Relaxed structures: NaH

One point defect at a time was put into NaH: H vacancy; Na vacancy; H interstitial. The perfect cell has 54 atoms. Its lattice was held, and the atoms relaxed.

NaH (Fm-3m), relaxed in r2SCAN (VASP):
{"group": "Fm-3m", "cell": {"a": 4.782}, "sites": [["H", "4b", 0, 0, 0.5], ["Na", "4a", 0, 0, 0]]}

A neutral H vacancy in NaH (Fm-3m), 54-atom cell, spin-polarized, relaxed in r2SCAN (VASP):
{"group": "Fm-3m", "cell": {"a": 14.347}, "sites": [["H", "24e", 0, 0, 0.1661], ["H", "32f", 0.1666, 0.1666, 0.1666], ["H", "48i", 0, 0.1673, 0.3327], ["Na", "4a", 0, 0, 0], ["Na", "24e", 0, 0, 0.3295], ["Na", "32f", 0.1666, 0.1666, 0.3334], ["Na", "48h", 0, 0.1669, 0.1669]]}

A neutral H vacancy in NaH (Fm-3m), 54-atom cell, spin-polarized, relaxed in PBEsol (GPAW):
{"group": "Fm-3m", "cell": {"a": 14.334}, "sites": [["H", "24e", 0, 0, 0.1661], ["H", "32f", 0.1665, 0.1665, 0.1665], ["H", "48i", 0, 0.1671, 0.3329], ["Na", "4a", 0, 0, 0], ["Na", "24e", 0, 0, 0.3295], ["Na", "32f", 0.1665, 0.1665, 0.3335], ["Na", "48h", 0, 0.1668, 0.1668]]}

A neutral Na vacancy in NaH (Fm-3m), 54-atom cell, spin-polarized, relaxed in r2SCAN (VASP):
{"group": "Fm-3m", "cell": {"a": 14.347}, "sites": [["H", "4b", 0, 0, 0.5], ["H", "24e", 0, 0, 0.1787], ["H", "32f", 0.1666, 0.1666, 0.1666], ["H", "48i", 0, 0.1666, 0.3334], ["Na", "24e", 0, 0, 0.3346], ["Na", "32f", 0.1665, 0.1665, 0.3335], ["Na", "48h", 0, 0.1634, 0.1634]]}

A neutral Na vacancy in NaH (Fm-3m), 54-atom cell, spin-polarized, relaxed in PBEsol (GPAW):
{"group": "Fm-3m", "cell": {"a": 14.334}, "sites": [["H", "4b", 0, 0, 0.5], ["H", "24e", 0, 0, 0.1786], ["H", "32f", 0.1667, 0.1667, 0.1667], ["H", "48i", 0, 0.1668, 0.3332], ["Na", "24e", 0, 0, 0.3344], ["Na", "32f", 0.1669, 0.1669, 0.3331], ["Na", "48h", 0, 0.1633, 0.1633]]}
